Cubic LiOsCa2O6 from first principles

LiOsCa2O6 was modelled from LiOsPb2O6 (Fm-3m; itself made from Ba2LiOsO6 by substitution) by replacing Pb by Ca.

Structure relaxed by PBE in the program VASP. Relaxed separately: the machine-learned potential MACE-MPA-0, r2SCAN (our DFT code) and PBEsol (our DFT code).

Computing times, on virtual CPUs of a shared Intel Xeon (Granite Rapids) server
Method | k-points | One run
PBE (VASP) | 7×7×7 | not given
PBEsol (our DFT code) | 7×7×7 | 6.8 s on 1 CPU
r2SCAN (our DFT code) | 7×7×7 | 14 s on 1 CPU
MACE-MPA-0 | n/a | under 1 s on 1 CPU
One run is the wall time to compute the 10-atom cell from scratch, at fixed geometry with those k-points, plus any analysis of its bands, orbitals and charges, which differs between methods.

A machine-learned potential finds that this structure, once disturbed, distorts and gains at least 93 meV per atom. The density of states is a broadened average over interpolated bands, and can be 20% or more from the value at the Fermi level itself.

The crystal is cubic, Fm-3m (No. 225), with a = 7.732 Å. Its sites are Li 4b (0, 0, 1/2); O 24e (0, 0, 0.245); Os 4a (0, 0, 0); Ca 8c (1/4, 1/4, 1/4).

At 0 K, PBE in our DFT code finds it unstable, with imaginary vibration at the zone centre (down to 194i cm⁻¹).

Property | Method and value
Formation energy (eV/atom) | PBE gives −1.952, MACE-MPA-0 gives −2.101, r2SCAN gives −2.142, PBEsol gives −2.041
Volume per atom (Å³) | PBE gives 11.56, MACE-MPA-0 gives 11.64, r2SCAN gives 11.12, PBEsol gives 11.00
Bulk modulus (GPa) | MACE-MPA-0 gives 97
Density of states at E_F (states/eV per atom) | PBE gives 0.43, r2SCAN gives 0.41, PBEsol gives 0.40
Highest phonon at Γ (cm⁻¹) | MACE-MPA-0 gives 807

It has no band gap in PBE, and the states at the Fermi level are mainly Os d and O p.